Relaxed structures from a DFT study of Na on Ge's site in Ge (Fd-3m)

They can include metastable forms and reference structures, such as a clean host or a free molecule. Learned potentials proposed many of the starting structures, and made any amorphous part.

A periodic cell (Ge127Na, charge -1), relaxed in r2SCAN:
128
Lattice="11.353 -11.353 0 11.353 0 11.353 0 -11.353 11.353" pbc="T T T"
Na 11.312 -11.292 0.206
Ge 10.729 -9.294 2.132
Ge 7.81 -6.393 2.144
Ge 4.951 -3.531 2.143
Ge 2.021 -0.598 2.088
Ge 12.097 -13.457 3.546
Ge 3.536 -4.964 3.55
Ge 9.233 -10.605 3.558
Ge 6.379 -7.809 3.552
Ge 4.926 -0.711 4.945
Ge 10.632 -12.07 4.966
Ge 7.782 -9.223 4.989
Ge 13.49 -9.214 4.978
Ge 4.955 -6.388 4.973
Ge 10.634 -6.407 4.954
Ge 2.12 -3.56 4.983
Ge 7.808 -3.536 4.985
Ge 12.053 -16.329 6.391
Ge 9.22 -13.481 6.396
Ge 14.893 -13.489 6.393
Ge 6.37 -10.645 6.394
Ge 12.055 -10.642 6.379
Ge 3.54 -7.807 6.394
Ge 9.212 -7.803 6.394
Ge 6.379 -4.965 6.389
Ge 10.636 -14.908 7.81
Ge 7.792 -12.064 7.808
Ge 13.472 -12.059 7.807
Ge 4.948 -9.239 7.815
Ge 10.641 -9.223 7.808
Ge 16.313 -9.218 7.805
Ge 2.106 -6.403 7.814
Ge 7.797 -6.379 7.824
Ge 13.48 -6.38 7.805
Ge 4.963 -3.551 7.824
Ge 10.683 -3.567 7.797
Ge 7.759 -0.658 7.777
Ge 9.226 -16.331 9.236
Ge 14.889 -16.339 9.226
Ge 6.374 -13.477 9.235
Ge 12.059 -13.486 9.229
Ge 17.751 -13.483 9.233
Ge 9.214 -10.639 9.226
Ge 14.896 -10.643 9.228
Ge 6.366 -7.81 9.226
Ge 12.057 -7.799 9.229
Ge 9.216 -4.948 9.238
Ge 12.141 -19.203 9.283
Ge 3.504 -10.559 9.28
Ge 9.832 -1.525 9.829
Ge 10.661 -17.765 10.636
Ge 7.801 -14.903 10.647
Ge 13.475 -14.911 10.646
Ge 10.634 -12.063 10.642
Ge 16.313 -12.069 10.641
Ge 4.938 -12.043 10.633
Ge 7.791 -9.227 10.647
Ge 13.473 -9.225 10.644
Ge 10.633 -6.384 10.644
Ge 16.31 -6.394 10.642
Ge 19.157 -9.199 10.668
Ge 4.905 -6.444 10.661
Ge 7.747 -3.597 10.702
Ge 13.509 -3.545 10.669
Ge 1.936 -9.424 10.839
Ge 14.819 -19.236 12.008
Ge 9.276 -19.191 12.088
Ge 17.669 -16.383 12.061
Ge 6.376 -16.322 12.057
Ge 12.06 -16.335 12.069
Ge 9.218 -13.483 12.071
Ge 14.894 -13.488 12.065
Ge 20.533 -13.522 12.115
Ge 3.509 -13.42 12.087
Ge 6.364 -10.642 12.069
Ge 12.053 -10.646 12.067
Ge 17.736 -10.649 12.063
Ge 9.212 -7.805 12.065
Ge 14.892 -7.809 12.07
Ge 12.053 -4.961 12.065
Ge 13.491 -17.761 13.472
Ge 10.645 -14.904 13.479
Ge 16.311 -14.913 13.481
Ge 7.796 -12.057 13.479
Ge 13.476 -12.066 13.484
Ge 19.156 -12.046 13.509
Ge 4.937 -9.212 13.474
Ge 10.633 -9.223 13.485
Ge 16.314 -9.232 13.481
Ge 7.786 -6.389 13.481
Ge 13.469 -6.385 13.481
Ge 10.653 -3.544 13.51
Ge 14.858 -22.005 14.869
Ge 12.058 -19.179 14.886
Ge 17.729 -19.165 14.896
Ge 9.22 -16.316 14.904
Ge 14.89 -16.324 14.897
Ge 20.57 -16.322 14.897
Ge 6.381 -13.478 14.905
Ge 12.058 -13.487 14.91
Ge 17.735 -13.484 14.897
Ge 9.216 -10.646 14.909
Ge 14.894 -10.647 14.908
Ge 12.056 -7.807 14.908
Ge 16.314 -17.74 16.315
Ge 13.478 -14.913 16.323
Ge 19.158 -14.898 16.318
Ge 10.637 -12.066 16.327
Ge 16.314 -12.075 16.319
Ge 7.79 -9.222 16.319
Ge 13.472 -9.231 16.329
Ge 10.626 -6.39 16.318
Ge 17.675 -21.987 17.697
Ge 20.573 -19.162 17.744
Ge 12.059 -16.363 17.71
Ge 17.734 -16.319 17.735
Ge 14.892 -13.478 17.743
Ge 14.901 -19.149 17.755
Ge 9.222 -13.474 17.77
Ge 12.052 -10.647 17.757
Ge 19.155 -17.736 19.159
Ge 16.319 -14.897 19.158
Ge 13.517 -12.032 19.175
Ge 10.664 -9.186 19.175
Ge 20.541 -21.934 20.549
Ge 17.741 -19.155 20.586
Ge 14.904 -16.314 20.586
Ge 12.134 -13.498 20.566

A periodic cell (Ge127Na, charge -2, net moment 1 μB), relaxed in r2SCAN:
128
Lattice="11.353 -11.353 0 11.353 0 11.353 0 -11.353 11.353" pbc="T T T"
Na 10.866 -11.837 1.922
Ge 10.76 -9.13 2.006
Ge 2.225 -0.592 2.003
Ge 7.788 -6.384 2.148
Ge 4.967 -3.563 2.148
Ge 12.21 -13.486 3.551
Ge 9.217 -10.492 3.552
Ge 6.362 -7.8 3.571
Ge 3.551 -4.99 3.569
Ge 10.661 -12.042 4.934
Ge 13.483 -9.221 4.931
Ge 7.746 -9.211 5.024
Ge 4.932 -6.419 5.013
Ge 10.635 -6.384 4.983
Ge 2.144 -3.603 5.023
Ge 7.793 -3.558 4.987
Ge 4.969 -0.715 4.984
Ge 12.062 -16.37 6.439
Ge 9.242 -13.462 6.358
Ge 14.908 -13.496 6.407
Ge 6.331 -10.642 6.441
Ge 12.071 -10.632 6.375
Ge 9.205 -7.796 6.407
Ge 6.368 -4.982 6.408
Ge 3.517 -7.834 6.455
Ge 10.642 -14.893 7.794
Ge 7.811 -12.062 7.794
Ge 13.478 -12.06 7.804
Ge 10.641 -9.226 7.802
Ge 16.325 -9.215 7.794
Ge 7.765 -6.415 7.842
Ge 13.488 -6.381 7.795
Ge 4.936 -3.583 7.842
Ge 10.637 -3.556 7.813
Ge 7.798 -0.714 7.813
Ge 4.855 -9.306 7.916
Ge 2.047 -6.494 7.914
Ge 9.231 -16.316 9.216
Ge 6.389 -13.474 9.216
Ge 12.062 -13.483 9.23
Ge 17.722 -13.495 9.223
Ge 9.218 -10.64 9.231
Ge 14.905 -10.638 9.219
Ge 12.063 -7.8 9.219
Ge 9.207 -4.983 9.223
Ge 14.874 -16.383 9.253
Ge 6.317 -7.829 9.253
Ge 12.154 -19.384 9.458
Ge 3.317 -10.549 9.459
Ge 10.664 -17.761 10.61
Ge 7.799 -14.906 10.645
Ge 13.472 -14.917 10.649
Ge 10.64 -12.062 10.646
Ge 16.318 -12.059 10.645
Ge 4.942 -12.042 10.608
Ge 13.483 -9.22 10.64
Ge 19.187 -9.22 10.633
Ge 10.643 -6.387 10.646
Ge 16.325 -6.381 10.635
Ge 7.75 -3.6 10.636
Ge 13.485 -3.52 10.632
Ge 10.788 -0.566 10.573
Ge 7.782 -9.232 10.651
Ge 4.846 -6.503 10.726
Ge 12.661 -21.401 11.464
Ge 14.627 -19.428 11.906
Ge 20.58 -13.477 11.9
Ge 17.678 -16.378 12.045
Ge 9.218 -19.11 12.064
Ge 6.382 -16.323 12.077
Ge 12.055 -16.345 12.075
Ge 3.594 -13.488 12.061
Ge 9.217 -13.486 12.069
Ge 14.897 -13.487 12.063
Ge 6.354 -10.65 12.076
Ge 12.062 -10.642 12.069
Ge 17.75 -10.632 12.053
Ge 9.215 -7.808 12.063
Ge 14.905 -7.8 12.063
Ge 12.071 -4.955 12.053
Ge 13.529 -17.781 13.434
Ge 4.921 -9.172 13.435
Ge 10.642 -14.908 13.481
Ge 16.328 -14.903 13.479
Ge 7.795 -12.062 13.48
Ge 13.481 -12.065 13.486
Ge 19.192 -12.045 13.456
Ge 10.639 -9.223 13.486
Ge 16.321 -9.227 13.48
Ge 7.8 -6.376 13.478
Ge 13.477 -6.385 13.479
Ge 10.659 -3.513 13.455
Ge 14.95 -21.996 14.895
Ge 17.731 -19.169 14.877
Ge 12.06 -19.107 14.895
Ge 9.216 -16.318 14.913
Ge 14.889 -16.328 14.877
Ge 20.592 -16.296 14.871
Ge 6.386 -13.488 14.913
Ge 12.054 -13.487 14.908
Ge 17.761 -13.465 14.872
Ge 9.218 -10.652 14.907
Ge 14.899 -10.641 14.909
Ge 12.063 -7.806 14.909
Ge 16.324 -17.734 16.297
Ge 13.482 -14.909 16.315
Ge 19.17 -14.888 16.301
Ge 10.645 -12.059 16.332
Ge 16.332 -12.067 16.311
Ge 7.798 -9.222 16.315
Ge 13.471 -9.233 16.34
Ge 10.638 -6.371 16.311
Ge 17.741 -22.007 17.744
Ge 14.899 -19.158 17.72
Ge 20.582 -19.158 17.727
Ge 12.049 -16.318 17.743
Ge 17.744 -16.314 17.719
Ge 9.218 -13.487 17.747
Ge 14.899 -13.477 17.727
Ge 12.054 -10.652 17.773
Ge 19.164 -17.731 19.144
Ge 16.327 -14.895 19.143
Ge 13.533 -12.038 19.184
Ge 10.669 -9.171 19.184
Ge 20.589 -21.996 20.535
Ge 12.061 -13.472 20.535
Ge 17.75 -19.157 20.575
Ge 14.901 -16.309 20.574

A periodic cell (Ge127Na, charge -2, net moment 1 μB), relaxed in r2SCAN:
128
Lattice="11.353 -11.353 0 11.353 0 11.353 0 -11.353 11.353" pbc="T T T"
Na 12.603 -11.238 1.528
Ge 10.684 -9.253 2.03
Ge 7.83 -6.411 2.13
Ge 4.968 -3.552 2.093
Ge 2.95 -1.528 2.927
Ge 9.231 -10.589 3.509
Ge 12.009 -13.528 3.592
Ge 6.385 -7.808 3.554
Ge 3.54 -4.953 3.557
Ge 10.612 -12.032 4.948
Ge 7.794 -9.229 4.975
Ge 13.453 -9.19 4.951
Ge 4.956 -6.386 4.965
Ge 10.644 -6.373 4.974
Ge 2.073 -3.603 5.023
Ge 7.798 -3.538 4.965
Ge 5.016 -0.654 5.022
Ge 9.229 -13.479 6.376
Ge 14.902 -13.485 6.371
Ge 6.381 -10.646 6.396
Ge 12.064 -10.644 6.377
Ge 3.55 -7.811 6.398
Ge 9.221 -7.803 6.384
Ge 6.385 -4.97 6.391
Ge 12.064 -16.384 6.458
Ge 10.641 -14.907 7.8
Ge 7.807 -12.073 7.8
Ge 13.486 -12.066 7.797
Ge 4.948 -9.244 7.817
Ge 10.644 -9.227 7.798
Ge 16.328 -9.219 7.802
Ge 7.802 -6.389 7.815
Ge 13.489 -6.39 7.8
Ge 4.96 -3.545 7.806
Ge 10.653 -3.534 7.814
Ge 2.118 -6.447 7.863
Ge 7.859 -0.703 7.859
Ge 9.222 -16.316 9.221
Ge 14.908 -16.336 9.23
Ge 6.382 -13.477 9.224
Ge 12.065 -13.485 9.221
Ge 17.751 -13.492 9.229
Ge 9.221 -10.645 9.224
Ge 14.905 -10.645 9.221
Ge 6.372 -7.809 9.227
Ge 12.061 -7.805 9.223
Ge 9.223 -4.959 9.227
Ge 12.103 -19.237 9.298
Ge 3.481 -10.576 9.268
Ge 10.649 -17.75 10.619
Ge 7.8 -14.909 10.639
Ge 13.48 -14.911 10.638
Ge 10.642 -12.066 10.637
Ge 16.331 -12.06 10.639
Ge 4.953 -12.031 10.598
Ge 7.796 -9.23 10.642
Ge 13.485 -9.223 10.637
Ge 19.169 -9.229 10.618
Ge 10.647 -6.379 10.641
Ge 16.328 -6.381 10.637
Ge 13.449 -3.54 10.591
Ge 4.958 -6.398 10.666
Ge 7.811 -3.544 10.663
Ge 1.907 -9.431 10.829
Ge 10.832 -0.508 10.803
Ge 9.241 -19.175 12.048
Ge 14.835 -19.216 11.967
Ge 3.545 -13.487 11.972
Ge 20.631 -13.423 11.965
Ge 6.418 -16.355 12.069
Ge 12.061 -16.336 12.062
Ge 17.745 -16.33 12.056
Ge 9.219 -13.486 12.062
Ge 14.906 -13.486 12.054
Ge 6.373 -10.65 12.066
Ge 12.063 -10.644 12.063
Ge 17.758 -10.643 12.063
Ge 9.223 -7.806 12.058
Ge 14.906 -7.803 12.061
Ge 12.069 -4.958 12.064
Ge 4.946 -9.193 13.445
Ge 10.615 -3.528 13.443
Ge 13.497 -17.768 13.457
Ge 10.645 -14.905 13.474
Ge 16.328 -14.905 13.474
Ge 7.799 -12.069 13.482
Ge 13.486 -12.066 13.476
Ge 19.194 -12.073 13.458
Ge 10.641 -9.223 13.481
Ge 16.325 -9.229 13.474
Ge 7.809 -6.39 13.488
Ge 13.489 -6.383 13.479
Ge 14.943 -21.942 14.944
Ge 12.019 -19.157 14.866
Ge 17.736 -19.17 14.894
Ge 9.223 -16.317 14.906
Ge 14.897 -16.329 14.883
Ge 20.591 -16.317 14.893
Ge 6.366 -13.475 14.91
Ge 12.059 -13.482 14.903
Ge 17.752 -13.473 14.882
Ge 9.221 -10.648 14.904
Ge 14.901 -10.641 14.903
Ge 12.069 -7.805 14.903
Ge 16.321 -17.74 16.307
Ge 13.486 -14.907 16.311
Ge 19.161 -14.9 16.305
Ge 10.646 -12.06 16.326
Ge 16.326 -12.066 16.312
Ge 7.804 -9.227 16.324
Ge 13.478 -9.229 16.327
Ge 10.647 -6.387 16.322
Ge 14.899 -19.162 17.73
Ge 20.586 -19.167 17.737
Ge 12.066 -16.316 17.748
Ge 17.741 -16.32 17.732
Ge 9.226 -13.486 17.748
Ge 14.896 -13.476 17.736
Ge 17.797 -21.998 17.811
Ge 12.065 -10.648 17.761
Ge 19.161 -17.74 19.146
Ge 16.319 -14.899 19.147
Ge 13.49 -12.067 19.182
Ge 10.642 -9.221 19.178
Ge 20.649 -22.036 20.64
Ge 17.737 -19.154 20.574
Ge 14.897 -16.32 20.571
Ge 11.999 -13.425 20.609

A periodic cell (Ge53Na, charge -2, net moment 1 μB), relaxed in r2SCAN with forces of up to 0.13 eV/Å left:
54
Lattice="8.5147 -8.5147 0 8.5147 0 8.5147 0 -8.5147 8.5147" pbc="T T T"
Na 8.517 -8.594 0.256
Ge 7.977 -6.452 2.001
Ge 2.125 -0.591 2.035
Ge 5.035 -3.513 2.183
Ge 9.345 -10.592 3.538
Ge 6.477 -7.707 3.531
Ge 3.602 -4.946 3.597
Ge 7.868 -9.19 4.928
Ge 10.703 -6.367 4.947
Ge 4.991 -6.406 5.006
Ge 2.146 -3.556 5.011
Ge 7.897 -3.581 4.981
Ge 4.986 -0.655 5
Ge 12.106 -10.653 6.423
Ge 6.466 -10.598 6.383
Ge 9.28 -7.784 6.39
Ge 6.406 -4.955 6.417
Ge 9.34 -13.517 6.494
Ge 3.543 -7.721 6.49
Ge 7.01 -1.54 6.997
Ge 7.863 -12.048 7.798
Ge 5.014 -9.2 7.794
Ge 10.684 -9.212 7.822
Ge 7.847 -6.38 7.818
Ge 10.745 -3.538 7.845
Ge 13.535 -6.317 7.853
Ge 4.916 -3.63 7.89
Ge 1.91 -6.634 8.06
Ge 11.977 -13.598 9.203
Ge 12.113 -7.784 9.249
Ge 9.276 -4.953 9.246
Ge 6.471 -13.446 9.279
Ge 14.872 -10.701 9.285
Ge 3.619 -10.599 9.269
Ge 9.273 -10.64 9.261
Ge 6.419 -7.79 9.261
Ge 10.697 -12.085 10.659
Ge 7.851 -9.209 10.674
Ge 13.541 -9.192 10.686
Ge 4.976 -6.363 10.66
Ge 10.69 -6.371 10.682
Ge 7.866 -3.525 10.681
Ge 12.066 -16.336 12.044
Ge 9.242 -13.531 12.027
Ge 14.954 -13.474 12.074
Ge 6.447 -10.62 12.137
Ge 12.102 -10.624 12.072
Ge 9.269 -7.793 12.122
Ge 13.548 -12.029 13.486
Ge 10.723 -9.203 13.53
Ge 7.864 -6.336 13.53
Ge 14.923 -16.245 14.933
Ge 12.127 -13.46 14.91
Ge 9.329 -10.675 14.919

A periodic cell (Ge53Na, charge -1), relaxed in HSE06:
54
Lattice="8.5147 -8.5147 0 8.5147 0 8.5147 0 -8.5147 8.5147" pbc="T T T"
Na 9.358 -8.255 1.903
Ge 7.653 -6.163 1.96
Ge 4.759 -3.332 2.288
Ge 2.853 -1.429 2.597
Ge 6.396 -7.712 3.448
Ge 9.254 -10.811 3.597
Ge 3.498 -4.996 3.61
Ge 7.852 -9.169 4.836
Ge 10.595 -6.416 4.832
Ge 4.951 -6.418 4.98
Ge 7.822 -3.522 4.973
Ge 2.072 -3.685 5.135
Ge 5.074 -0.636 5.113
Ge 6.416 -10.604 6.247
Ge 9.234 -7.8 6.345
Ge 12.083 -10.66 6.382
Ge 3.435 -7.727 6.422
Ge 6.356 -4.936 6.362
Ge 9.18 -13.617 6.551
Ge 10.569 -3.594 7.637
Ge 5.018 -9.15 7.653
Ge 7.798 -6.371 7.741
Ge 7.764 -12.004 7.754
Ge 10.653 -9.215 7.768
Ge 13.446 -6.317 7.757
Ge 4.954 -3.548 7.849
Ge 8.105 -0.421 7.979
Ge 1.789 -6.731 8.07
Ge 3.492 -10.593 8.895
Ge 11.943 -13.58 9.059
Ge 15 -10.536 9.05
Ge 6.204 -13.271 9.186
Ge 9.216 -10.625 9.197
Ge 6.393 -7.799 9.19
Ge 12.07 -7.778 9.191
Ge 9.23 -4.967 9.185
Ge 4.942 -6.357 10.541
Ge 7.79 -3.517 10.542
Ge 10.661 -12.076 10.556
Ge 7.808 -9.203 10.622
Ge 13.538 -9.206 10.55
Ge 10.641 -6.379 10.616
Ge 14.903 -13.474 11.988
Ge 9.175 -13.448 11.979
Ge 12.069 -10.609 11.953
Ge 12.206 -16.339 12.082
Ge 6.414 -10.57 12.123
Ge 9.222 -7.786 12.064
Ge 13.473 -12.036 13.371
Ge 10.673 -9.221 13.436
Ge 7.786 -6.351 13.46
Ge 12.038 -13.5 14.752
Ge 9.166 -10.538 14.889
Ge 15.016 -16.265 15.029

A periodic cell (Ge53Na, charge -2, net moment 1 μB), relaxed in HSE06:
54
Lattice="8.5147 -8.5147 0 8.5147 0 8.5147 0 -8.5147 8.5147" pbc="T T T"
Na 9.695 -8.397 1.638
Ge 7.826 -6.363 1.963
Ge 4.905 -3.488 2.105
Ge 2.948 -1.518 2.909
Ge 6.384 -7.716 3.468
Ge 9.173 -10.71 3.598
Ge 3.515 -4.942 3.557
Ge 7.774 -9.164 4.895
Ge 10.586 -6.334 4.9
Ge 7.796 -3.494 4.944
Ge 4.922 -6.391 4.951
Ge 5.024 -0.619 5.037
Ge 2.045 -3.631 5.054
Ge 6.374 -10.604 6.321
Ge 6.349 -4.929 6.347
Ge 12.059 -10.64 6.352
Ge 9.207 -7.778 6.353
Ge 3.448 -7.721 6.406
Ge 9.209 -13.582 6.49
Ge 7.775 -12.039 7.75
Ge 4.942 -9.174 7.715
Ge 13.474 -6.344 7.749
Ge 10.591 -3.523 7.702
Ge 10.636 -9.205 7.762
Ge 7.776 -6.355 7.763
Ge 4.939 -3.527 7.816
Ge 1.816 -6.666 8.006
Ge 8.06 -0.426 7.952
Ge 11.951 -13.549 9.061
Ge 3.494 -10.601 9.086
Ge 14.974 -10.537 9.054
Ge 6.357 -13.442 9.193
Ge 9.203 -10.624 9.189
Ge 6.36 -7.793 9.195
Ge 12.061 -7.774 9.185
Ge 9.219 -4.94 9.19
Ge 10.647 -12.068 10.564
Ge 7.787 -9.206 10.617
Ge 13.522 -9.203 10.559
Ge 10.636 -6.364 10.612
Ge 4.918 -6.343 10.562
Ge 7.773 -3.494 10.559
Ge 14.89 -13.461 11.996
Ge 9.163 -13.445 11.991
Ge 12.058 -10.607 11.97
Ge 9.21 -7.781 12.047
Ge 12.109 -16.255 12.097
Ge 6.352 -10.599 12.065
Ge 13.465 -12.03 13.402
Ge 10.652 -9.212 13.442
Ge 7.777 -6.35 13.452
Ge 12.038 -13.458 14.83
Ge 9.155 -10.548 14.893
Ge 14.986 -16.302 14.98

A periodic cell (Ge53Na, charge -3), relaxed in HSE06:
54
Lattice="8.5147 -8.5147 0 8.5147 0 8.5147 0 -8.5147 8.5147" pbc="T T T"
Na 9.828 -8.563 1.449
Ge 8.009 -6.534 1.904
Ge 4.987 -3.577 2.038
Ge 2.979 -1.547 2.988
Ge 6.404 -7.659 3.464
Ge 3.52 -4.912 3.548
Ge 9.153 -10.65 3.59
Ge 7.74 -9.145 4.905
Ge 4.906 -6.384 4.937
Ge 10.566 -6.293 4.909
Ge 7.783 -3.481 4.922
Ge 2.035 -3.592 5.029
Ge 4.971 -0.614 4.99
Ge 6.365 -10.601 6.343
Ge 6.332 -4.912 6.343
Ge 12.047 -10.627 6.367
Ge 9.2 -7.767 6.356
Ge 3.439 -7.7 6.408
Ge 9.207 -13.554 6.468
Ge 4.916 -9.177 7.724
Ge 10.591 -3.499 7.708
Ge 7.764 -12.052 7.765
Ge 10.627 -9.194 7.777
Ge 7.762 -6.342 7.763
Ge 13.488 -6.34 7.757
Ge 4.935 -3.517 7.827
Ge 8.029 -0.417 7.905
Ge 1.798 -6.639 7.987
Ge 11.934 -13.531 9.07
Ge 3.546 -10.656 9.139
Ge 14.96 -10.515 9.063
Ge 6.46 -13.55 9.238
Ge 9.193 -10.623 9.197
Ge 6.341 -7.782 9.194
Ge 12.061 -7.763 9.195
Ge 9.208 -4.922 9.191
Ge 10.624 -12.072 10.588
Ge 7.769 -9.202 10.616
Ge 13.528 -9.178 10.584
Ge 4.893 -6.335 10.569
Ge 10.632 -6.347 10.614
Ge 7.766 -3.47 10.567
Ge 9.103 -13.455 11.987
Ge 14.877 -13.448 11.992
Ge 6.317 -10.607 12.047
Ge 12.046 -10.595 11.974
Ge 9.2 -7.774 12.043
Ge 12.03 -16.23 12.075
Ge 13.456 -12.02 13.41
Ge 10.641 -9.205 13.448
Ge 7.764 -6.342 13.446
Ge 14.945 -16.31 14.943
Ge 12.036 -13.448 14.853
Ge 9.128 -10.549 14.887

A periodic cell (Ge53Na, charge -1), relaxed in DD-RSH-CAM:
54
Lattice="8.5147 -8.5147 0 8.5147 0 8.5147 0 -8.5147 8.5147" pbc="T T T"
Na 9.366 -8.26 1.923
Ge 7.663 -6.169 1.935
Ge 4.759 -3.333 2.281
Ge 2.857 -1.434 2.611
Ge 6.404 -7.706 3.439
Ge 9.25 -10.812 3.599
Ge 3.5 -4.996 3.61
Ge 7.851 -9.166 4.832
Ge 10.591 -6.417 4.828
Ge 4.952 -6.423 4.981
Ge 7.824 -3.524 4.972
Ge 2.067 -3.692 5.141
Ge 5.077 -0.63 5.116
Ge 6.416 -10.601 6.244
Ge 9.234 -7.8 6.346
Ge 12.083 -10.661 6.376
Ge 3.425 -7.714 6.432
Ge 6.354 -4.935 6.363
Ge 9.186 -13.631 6.565
Ge 5.014 -9.145 7.65
Ge 10.565 -3.592 7.633
Ge 7.766 -12.005 7.749
Ge 7.797 -6.371 7.743
Ge 10.654 -9.217 7.767
Ge 13.446 -6.317 7.755
Ge 4.951 -3.547 7.852
Ge 8.121 -0.408 7.999
Ge 1.773 -6.751 8.096
Ge 3.49 -10.591 8.894
Ge 11.934 -13.588 9.044
Ge 15.006 -10.53 9.038
Ge 6.2 -13.266 9.181
Ge 9.217 -10.627 9.197
Ge 6.391 -7.799 9.191
Ge 12.072 -7.78 9.19
Ge 9.23 -4.965 9.186
Ge 13.545 -9.208 10.547
Ge 4.935 -6.352 10.536
Ge 7.786 -3.51 10.537
Ge 10.665 -12.08 10.552
Ge 7.809 -9.204 10.622
Ge 10.642 -6.38 10.616
Ge 9.173 -13.453 11.969
Ge 14.904 -13.474 11.982
Ge 12.07 -10.607 11.95
Ge 12.204 -16.335 12.079
Ge 6.412 -10.571 12.122
Ge 9.223 -7.786 12.066
Ge 13.474 -12.036 13.371
Ge 10.676 -9.219 13.442
Ge 7.786 -6.349 13.462
Ge 12.035 -13.502 14.749
Ge 9.159 -10.53 14.894
Ge 15.026 -16.268 15.04

A periodic cell (Ge53Na, charge -2, net moment 1 μB), relaxed in DD-RSH-CAM:
54
Lattice="8.5147 -8.5147 0 8.5147 0 8.5147 0 -8.5147 8.5147" pbc="T T T"
Na 9.705 -8.408 1.656
Ge 7.841 -6.38 1.939
Ge 4.904 -3.488 2.1
Ge 2.954 -1.526 2.921
Ge 6.39 -7.708 3.459
Ge 9.17 -10.71 3.598
Ge 3.517 -4.941 3.558
Ge 7.772 -9.158 4.89
Ge 10.58 -6.332 4.896
Ge 7.799 -3.493 4.944
Ge 4.922 -6.395 4.95
Ge 5.025 -0.616 5.039
Ge 2.042 -3.634 5.058
Ge 6.374 -10.601 6.32
Ge 6.347 -4.927 6.345
Ge 12.06 -10.641 6.351
Ge 9.207 -7.778 6.353
Ge 3.439 -7.711 6.413
Ge 9.215 -13.592 6.501
Ge 7.776 -12.039 7.748
Ge 4.938 -9.169 7.713
Ge 13.474 -6.344 7.747
Ge 10.586 -3.52 7.699
Ge 10.638 -9.206 7.762
Ge 7.774 -6.353 7.763
Ge 4.939 -3.526 7.821
Ge 1.802 -6.685 8.026
Ge 8.076 -0.407 7.972
Ge 11.942 -13.557 9.047
Ge 14.982 -10.529 9.041
Ge 3.488 -10.595 9.086
Ge 6.36 -13.444 9.193
Ge 9.204 -10.626 9.189
Ge 6.359 -7.793 9.196
Ge 12.063 -7.775 9.185
Ge 9.219 -4.939 9.191
Ge 10.649 -12.075 10.562
Ge 7.787 -9.208 10.618
Ge 13.529 -9.204 10.557
Ge 10.638 -6.365 10.613
Ge 4.911 -6.339 10.556
Ge 7.77 -3.488 10.553
Ge 9.154 -13.451 11.98
Ge 14.89 -13.461 11.991
Ge 12.058 -10.606 11.966
Ge 9.211 -7.782 12.05
Ge 12.106 -16.252 12.095
Ge 6.35 -10.6 12.066
Ge 13.466 -12.029 13.401
Ge 10.654 -9.213 13.447
Ge 7.777 -6.348 13.454
Ge 12.036 -13.458 14.828
Ge 9.146 -10.538 14.901
Ge 14.994 -16.306 14.989

A periodic cell (Ge53Na, charge -3), relaxed in DD-RSH-CAM:
54
Lattice="8.5147 -8.5147 0 8.5147 0 8.5147 0 -8.5147 8.5147" pbc="T T T"
Na 9.836 -8.575 1.46
Ge 8.026 -6.549 1.891
Ge 4.988 -3.578 2.036
Ge 2.985 -1.554 2.996
Ge 6.409 -7.649 3.456
Ge 3.52 -4.91 3.549
Ge 9.15 -10.647 3.589
Ge 7.737 -9.138 4.9
Ge 4.904 -6.388 4.936
Ge 10.559 -6.29 4.905
Ge 7.783 -3.479 4.921
Ge 2.033 -3.593 5.033
Ge 4.969 -0.61 4.991
Ge 6.366 -10.598 6.342
Ge 6.329 -4.911 6.341
Ge 12.05 -10.629 6.368
Ge 9.2 -7.768 6.358
Ge 3.43 -7.69 6.416
Ge 9.212 -13.562 6.477
Ge 4.913 -9.171 7.721
Ge 10.586 -3.497 7.706
Ge 7.764 -12.054 7.764
Ge 10.63 -9.196 7.778
Ge 7.761 -6.341 7.762
Ge 13.489 -6.339 7.757
Ge 4.936 -3.518 7.833
Ge 8.044 -0.401 7.918
Ge 1.783 -6.656 8.005
Ge 11.924 -13.538 9.058
Ge 3.542 -10.652 9.137
Ge 14.967 -10.506 9.052
Ge 6.467 -13.557 9.241
Ge 9.194 -10.626 9.198
Ge 6.341 -7.782 9.195
Ge 12.063 -7.763 9.196
Ge 9.208 -4.923 9.192
Ge 10.626 -12.078 10.585
Ge 7.769 -9.203 10.617
Ge 13.535 -9.178 10.582
Ge 4.887 -6.332 10.562
Ge 10.633 -6.347 10.616
Ge 7.763 -3.464 10.56
Ge 9.095 -13.458 11.98
Ge 14.877 -13.448 11.987
Ge 6.313 -10.606 12.047
Ge 12.047 -10.593 11.97
Ge 9.202 -7.775 12.047
Ge 12.024 -16.228 12.071
Ge 13.456 -12.02 13.408
Ge 7.764 -6.34 13.448
Ge 10.643 -9.205 13.453
Ge 14.95 -16.314 14.95
Ge 12.034 -13.448 14.852
Ge 9.121 -10.541 14.892
